Relaxed structures: CdCl2

Sheets with different numbers of (0001) layers were taken from layered CdCl2, stacked as in the bulk. Each sheet stands free in vacuum, and its atoms and in-plane lattice relaxed.

A sheet of CdCl2 (R-3m), 1 layer, relaxed in PBE+D3(BJ) (Quantum ESPRESSO):
3
Lattice="3.8546 0 0 -1.9273 3.3382 0 0 0 15.89" pbc="T T F"
Cl 1.927 1.113 6.487
Cd 0 0 7.945
Cl 0 2.225 9.403

A sheet of CdCl2 (R-3m), 2 layers, relaxed in PBE+D3(BJ) (Quantum ESPRESSO):
6
Lattice="3.8575 0 0 -1.9287 3.3407 0 0 0 21.7117" pbc="T T F"
Cl 1.929 1.114 6.459
Cd 0 0 7.915
Cl 0 2.227 9.362
Cl 0 0 12.35
Cd 0 2.227 13.797
Cl 1.929 1.114 15.253

A sheet of CdCl2 (R-3m), 3 layers, relaxed in PBE+D3(BJ) (Quantum ESPRESSO):
9
Lattice="3.8586 0 0 -1.9293 3.3417 0 0 0 27.5333" pbc="T T F"
Cl 1.929 1.114 6.432
Cd 0 0 7.887
Cl 0 2.228 9.334
Cl 0 0 12.32
Cd 0 2.228 13.767
Cl 1.929 1.114 15.213
Cl 0 2.228 18.199
Cd 1.929 1.114 19.646
Cl 0 0 21.102

A sheet of CdCl2 (R-3m), 4 layers, relaxed in PBE+D3(BJ) (Quantum ESPRESSO):
12
Lattice="3.8591 0 0 -1.9296 3.3421 0 0 0 33.355" pbc="T T F"
Cl 1.93 1.114 6.418
Cd 0 0 7.873
Cl 0 2.228 9.32
Cl 0 0 12.304
Cd 0 2.228 13.75
Cl 1.93 1.114 15.195
Cl 0 2.228 18.16
Cd 1.93 1.114 19.605
Cl 0 0 21.051
Cl 1.93 1.114 24.035
Cd 0 0 25.482
Cl 0 2.228 26.937
